Crystal record: LiTiPtGa (F-43m)

The starting structure is a calculated one from the Open Quantum Materials Database.

Method
Structure relaxed by r2SCAN in the program VASP. Also run on that structure: the hybrid HSE06 (VASP). Relaxed separately: PBEsol (Quantum ESPRESSO).

Computing times, on virtual CPUs of a shared Intel Xeon server
Method | k-points | One run
r2SCAN (VASP) | 9×9×9 | not given
PBEsol (Quantum ESPRESSO) | 9×9×9 | 2.4 min on 1 CPU
MS2 (GPAW) | 9×9×9 | not given
MS-B86bl (VASP) | 9×9×9 | not given
PBE0 (VASP) | 5×5×5 | not given
HSE06 (VASP) | 4×4×4 | not given
RPA@r2SCAN (VASP) | n/a | not given
PBEsol+DMFT (w2dynamics) | 18×18×18 | not given
One run is the wall time to compute the 4-atom cell from scratch, at fixed geometry with those k-points, plus any analysis of its bands, orbitals and charges, which differs between methods. Semilocal runs correct the energies, forces and stresses of HSE06 (VASP) for a coarse k-mesh, and a single run's time leaves them out. The RPA's time for a cell covers about twenty starts of its program, on the primitive cell and several k-meshes, which count as one run. DMFT's k-points and times are for primitive cells, which can have fewer atoms, and one run covers its bands and all the iterations of its loop.

Spin-orbit coupling is left out of the properties listed below, though the crystal holds Pt. A static permittivity above about 25 can be sensitive to the pseudopotential for Ti. Programs then differ by 10 to 40%, and two that agree can share an error. The HSE06 k-mesh is coarse, which can put its gap about 0.05 eV off.

Properties
Property | r2SCAN | HSE06 | PBEsol
Band gap (eV) | 1.31 | 1.77 | 1.13
Formation energy (eV/atom) | −0.886 | n/a | −0.814
Volume per atom (Å³) | 14.16 | n/a | 13.92
Mean static permittivity | n/a | n/a | 28.3
Bulk modulus (GPa) | n/a | n/a | 150
Harmonic-mean electron mass (m_e) | 0.764 | 3.725 | 0.752

In r2SCAN the gap is indirect; the valence edge is mainly Ti d; the conduction edge is mainly Ti d. PBE0 typically makes a semiconductor's gap 0.5 eV too wide. The hybrid PBE0 in the program VASP disagrees on the band gap, giving 2.39 eV. Dynamical mean-field theory (PBEsol+DMFT in w2dynamics; U = 3.7 eV and J = 0.57 eV on Ti d) describes the paramagnet at 600 K. Such results depend on U and J, and a gap is typically 0.6 eV off. The paramagnet is an insulator, whose states are 54% Ti d just below the gap and 80% just above. It has a gap of about 1.0 eV and no large unscreened d moment.

Stability
At 0 K, PBEsol finds no imaginary vibration at the zone centre. The RPA's numerical error is about 5 meV per atom in a crystal with a clear gap and 15 in one without, or at times three times that, so it doesn't resolve smaller differences. In RPA@r2SCAN (VASP), at the r2SCAN geometry, this crystal's formation energy from the elements is −0.820 eV/atom.

Structure
data_LiTiPtGa
_symmetry_space_group_name_H-M 'F-43m'
_symmetry_Int_Tables_number 216
_cell_length_a 6.097
_cell_length_b 6.097
_cell_length_c 6.097
_cell_angle_alpha 90
_cell_angle_beta 90
_cell_angle_gamma 90
loop_
_atom_site_label
_atom_site_fract_x
_atom_site_fract_y
_atom_site_fract_z
Li1 0 0 0
Ti1 0.25 0.25 0.25
Ga1 0.25 0.25 0.75
Pt1 0 0 0.5